Relaxed structures: Ir8In

Films of Ir8In were cut with (100) or (110) faces. Each has the bulk's composition, and bare surfaces. Indices refer to the conventional cell of the ordered crystal (I4/mmm). On the cubic axes of the simpler crystal in which In and Ir aren't told apart, (100) is of the type {110} and (110) is of the type {100}. The in-plane lattice was held at the bulk's, and all atoms relaxed.

The (100) surface of Ir8In (I4/mmm), 8.2 Å film, relaxed in r2SCAN:
18
Lattice="8.2709 0 0 0 3.8973 0 0 0 19.9874" pbc="T T F"
Ir 2.628 0 6.683
Ir 5.643 0 6.683
Ir 0 0 6.77
In 4.135 1.949 7.716
Ir 1.318 1.949 7.955
Ir 6.953 1.949 7.955
Ir 0 0 9.378
Ir 2.694 0 9.357
Ir 5.577 0 9.357
Ir 1.441 1.949 10.63
Ir 4.135 1.949 10.609
Ir 6.83 1.949 10.63
Ir 2.818 0 12.032
Ir 5.453 0 12.032
In 0 0 12.271
Ir 4.135 1.949 13.218
Ir 1.507 1.949 13.304
Ir 6.764 1.949 13.304

The (100) surface of Ir8In (I4/mmm), 8.2 Å film, relaxed in PBEsol:
18
Lattice="8.2372 0 0 0 3.8822 0 0 0 19.9874" pbc="T T F"
Ir 2.607 0 6.693
Ir 5.63 0 6.693
Ir 0 0 6.78
In 4.119 1.941 7.71
Ir 1.31 1.941 7.965
Ir 6.928 1.941 7.965
Ir 0 0 9.393
Ir 2.684 0 9.361
Ir 5.553 0 9.361
Ir 1.435 1.941 10.626
Ir 4.119 1.941 10.594
Ir 6.803 1.941 10.626
Ir 2.809 0 12.022
Ir 5.428 0 12.022
In 0 0 12.277
Ir 4.119 1.941 13.208
Ir 1.512 1.941 13.295
Ir 6.726 1.941 13.295

The (110) surface of Ir8In (I4/mmm), 11.6 Å film, relaxed in r2SCAN:
18
Lattice="6.1645 0.0002 0 -1.2321 3.6974 0 0 0 22.8817" pbc="T T F"
Ir 0 0 6.63
Ir 3.715 1.238 6.659
Ir 1.218 2.46 6.659
Ir 1.935 0.645 8.467
Ir 2.997 3.053 8.467
In -0.616 1.849 8.572
Ir 0 0 10.547
Ir 3.672 1.223 10.49
Ir 1.261 2.474 10.49
Ir -0.616 1.849 12.335
Ir 1.877 0.625 12.392
Ir 3.055 3.072 12.392
In 0 0 14.31
Ir 3.613 1.204 14.415
Ir 1.319 2.494 14.415
Ir 1.834 0.611 16.223
Ir 3.099 3.087 16.223
Ir -0.616 1.849 16.251

The (110) surface of Ir8In (I4/mmm), 11.6 Å film, relaxed in PBEsol:
18
Lattice="6.1395 -0.0001 0 -1.2273 3.6831 0 0 0 22.8817" pbc="T T F"
Ir 0 0 6.642
Ir 3.695 1.231 6.673
Ir 1.218 2.452 6.673
Ir 1.925 0.641 8.487
Ir 2.988 3.042 8.487
In -0.614 1.842 8.576
Ir 0 0 10.545
Ir 3.656 1.218 10.494
Ir 1.256 2.465 10.494
Ir -0.614 1.842 12.336
Ir 1.87 0.623 12.388
Ir 3.042 3.06 12.388
In 0 0 14.306
Ir 3.601 1.2 14.395
Ir 1.311 2.483 14.395
Ir 1.831 0.61 16.209
Ir -0.614 1.842 16.24
Ir 3.081 3.073 16.209
